Relaxed structures: LaZnGa

In LaZnGa, every Zn atom was replaced by Mg, Ag, Cd or Hg. Each began in the structure of LaZnGa, and the atoms and the lattice relaxed within its symmetry.

LaZnGa (P63/mmc), unstable to distortion according to a learned potential, relaxed in r2SCAN:
{"group": "P6_3/mmc", "cell": {"a": 4.489, "c": 8.069}, "sites": [["Ga", "2d", "1/3", "2/3", 0.75], ["La", "2a", 0, 0, 0], ["Zn", "2c", "1/3", "2/3", 0.25]]}

LaZnGa (P63/mmc), unstable to distortion according to a learned potential, relaxed in PBEsol:
{"group": "P6_3/mmc", "cell": {"a": 4.478, "c": 7.753}, "sites": [["Ga", "2d", "1/3", "2/3", 0.75], ["La", "2a", 0, 0, 0], ["Zn", "2c", "1/3", "2/3", 0.25]]}

LaZnGa (P63/mmc), unstable to distortion according to a learned potential, relaxed in r2SCAN+D3(BJ):
{"group": "P6_3/mmc", "cell": {"a": 4.472, "c": 7.972}, "sites": [["Ga", "2d", "1/3", "2/3", 0.75], ["La", "2a", 0, 0, 0], ["Zn", "2c", "1/3", "2/3", 0.25]]}

LaZnGa (P63/mmc), unstable to distortion according to a learned potential, relaxed in HISS:
{"group": "P6_3/mmc", "cell": {"a": 4.516, "c": 8.018}, "sites": [["Ga", "2d", "1/3", "2/3", 0.75], ["La", "2a", 0, 0, 0], ["Zn", "2c", "1/3", "2/3", 0.25]]}

LaZnGa (P63/mmc), unstable to distortion according to a learned potential, relaxed in HSE06:
{"group": "P6_3/mmc", "cell": {"a": 4.536, "c": 7.974}, "sites": [["Ga", "2d", "1/3", "2/3", 0.75], ["La", "2a", 0, 0, 0], ["Zn", "2c", "1/3", "2/3", 0.25]]}

LaMgGa (P63/mmc), unstable to distortion according to a learned potential, relaxed in r2SCAN:
{"group": "P6_3/mmc", "cell": {"a": 4.783, "c": 7.861}, "sites": [["Ga", "2d", "1/3", "2/3", 0.75], ["La", "2a", 0, 0, 0], ["Mg", "2c", "1/3", "2/3", 0.25]]}

LaMgGa (P63/mmc), unstable to distortion according to a learned potential, relaxed in PBEsol:
{"group": "P6_3/mmc", "cell": {"a": 4.78, "c": 7.515}, "sites": [["Ga", "2d", "1/3", "2/3", 0.75], ["La", "2a", 0, 0, 0], ["Mg", "2c", "1/3", "2/3", 0.25]]}

LaMgGa (P63/mmc), unstable to distortion according to a learned potential, relaxed in r2SCAN+D3(BJ):
{"group": "P6_3/mmc", "cell": {"a": 4.76, "c": 7.79}, "sites": [["Ga", "2d", "1/3", "2/3", 0.75], ["La", "2a", 0, 0, 0], ["Mg", "2c", "1/3", "2/3", 0.25]]}

LaMgGa (P63/mmc), unstable to distortion according to a learned potential, relaxed in HISS:
{"group": "P6_3/mmc", "cell": {"a": 4.783, "c": 7.883}, "sites": [["Ga", "2d", "1/3", "2/3", 0.75], ["La", "2a", 0, 0, 0], ["Mg", "2c", "1/3", "2/3", 0.25]]}

LaMgGa (P63/mmc), unstable to distortion according to a learned potential, relaxed in HSE06:
{"group": "P6_3/mmc", "cell": {"a": 4.792, "c": 7.849}, "sites": [["Ga", "2d", "1/3", "2/3", 0.75], ["La", "2a", 0, 0, 0], ["Mg", "2c", "1/3", "2/3", 0.25]]}

LaAgGa (P63/mmc), unstable to distortion according to a learned potential, relaxed in PBEsol:
{"group": "P6_3/mmc", "cell": {"a": 4.683, "c": 7.199}, "sites": [["Ag", "2c", "1/3", "2/3", 0.25], ["Ga", "2d", "1/3", "2/3", 0.75], ["La", "2a", 0, 0, 0]]}

LaAgGa (P63/mmc), unstable to distortion according to a learned potential, relaxed in r2SCAN+D3(BJ):
{"group": "P6_3/mmc", "cell": {"a": 4.667, "c": 7.516}, "sites": [["Ag", "2c", "1/3", "2/3", 0.25], ["Ga", "2d", "1/3", "2/3", 0.75], ["La", "2a", 0, 0, 0]]}

LaAgGa (P63/mmc), unstable to distortion according to a learned potential, relaxed in HISS:
{"group": "P6_3/mmc", "cell": {"a": 4.7, "c": 7.674}, "sites": [["Ag", "2c", "1/3", "2/3", 0.25], ["Ga", "2d", "1/3", "2/3", 0.75], ["La", "2a", 0, 0, 0]]}

LaAgGa (P63/mmc), unstable to distortion according to a learned potential, relaxed in HSE06:
{"group": "P6_3/mmc", "cell": {"a": 4.699, "c": 7.67}, "sites": [["Ag", "2c", "1/3", "2/3", 0.25], ["Ga", "2d", "1/3", "2/3", 0.75], ["La", "2a", 0, 0, 0]]}

LaCdGa (P63/mmc), unstable to distortion according to a learned potential, relaxed in PBEsol:
{"group": "P6_3/mmc", "cell": {"a": 4.701, "c": 7.685}, "sites": [["Cd", "2c", "1/3", "2/3", 0.25], ["Ga", "2d", "1/3", "2/3", 0.75], ["La", "2a", 0, 0, 0]]}

LaCdGa (P63/mmc), unstable to distortion according to a learned potential, relaxed in r2SCAN+D3(BJ):
{"group": "P6_3/mmc", "cell": {"a": 4.7, "c": 7.898}, "sites": [["Cd", "2c", "1/3", "2/3", 0.25], ["Ga", "2d", "1/3", "2/3", 0.75], ["La", "2a", 0, 0, 0]]}

LaCdGa (P63/mmc), unstable to distortion according to a learned potential, relaxed in HISS:
{"group": "P6_3/mmc", "cell": {"a": 4.731, "c": 7.969}, "sites": [["Cd", "2c", "1/3", "2/3", 0.25], ["Ga", "2d", "1/3", "2/3", 0.75], ["La", "2a", 0, 0, 0]]}

LaCdGa (P63/mmc), unstable to distortion according to a learned potential, relaxed in HSE06:
{"group": "P6_3/mmc", "cell": {"a": 4.748, "c": 7.929}, "sites": [["Cd", "2c", "1/3", "2/3", 0.25], ["Ga", "2d", "1/3", "2/3", 0.75], ["La", "2a", 0, 0, 0]]}

LaHgGa (P63/mmc), unstable to distortion according to a learned potential, relaxed in r2SCAN+D3(BJ):
{"group": "P6_3/mmc", "cell": {"a": 4.657, "c": 8.002}, "sites": [["Ga", "2d", "1/3", "2/3", 0.75], ["Hg", "2c", "1/3", "2/3", 0.25], ["La", "2a", 0, 0, 0]]}

LaHgGa (P63/mmc), unstable to distortion according to a learned potential, relaxed in HISS:
{"group": "P6_3/mmc", "cell": {"a": 4.672, "c": 8.091}, "sites": [["Ga", "2d", "1/3", "2/3", 0.75], ["Hg", "2c", "1/3", "2/3", 0.25], ["La", "2a", 0, 0, 0]]}

LaHgGa (P63/mmc), unstable to distortion according to a learned potential, relaxed in HSE06:
{"group": "P6_3/mmc", "cell": {"a": 4.695, "c": 8.023}, "sites": [["Ga", "2d", "1/3", "2/3", 0.75], ["Hg", "2c", "1/3", "2/3", 0.25], ["La", "2a", 0, 0, 0]]}

LaHgGa (P63/mmc), held on the lattice of LaZnGa, relaxed in r2SCAN:
{"group": "P6_3/mmc", "cell": {"a": 4.489, "c": 8.069}, "sites": [["Ga", "2d", "1/3", "2/3", 0.75], ["Hg", "2c", "1/3", "2/3", 0.25], ["La", "2a", 0, 0, 0]]}

LaHgGa (P63/mmc), held on the lattice of LaZnGa, relaxed in PBEsol:
{"group": "P6_3/mmc", "cell": {"a": 4.478, "c": 7.753}, "sites": [["Ga", "2d", "1/3", "2/3", 0.75], ["Hg", "2c", "1/3", "2/3", 0.25], ["La", "2a", 0, 0, 0]]}

LaHgGa (P63/mmc), held on the lattice of LaZnGa, relaxed in r2SCAN+D3(BJ):
{"group": "P6_3/mmc", "cell": {"a": 4.472, "c": 7.974}, "sites": [["Ga", "2d", "1/3", "2/3", 0.75], ["Hg", "2c", "1/3", "2/3", 0.25], ["La", "2a", 0, 0, 0]]}

LaHgGa (P63/mmc), held on the lattice of LaZnGa, relaxed in HISS:
{"group": "P6_3/mmc", "cell": {"a": 4.516, "c": 8.019}, "sites": [["Ga", "2d", "1/3", "2/3", 0.75], ["Hg", "2c", "1/3", "2/3", 0.25], ["La", "2a", 0, 0, 0]]}

LaHgGa (P63/mmc), held on the lattice of LaZnGa, relaxed in HSE06:
{"group": "P6_3/mmc", "cell": {"a": 4.536, "c": 7.974}, "sites": [["Ga", "2d", "1/3", "2/3", 0.75], ["Hg", "2c", "1/3", "2/3", 0.25], ["La", "2a", 0, 0, 0]]}
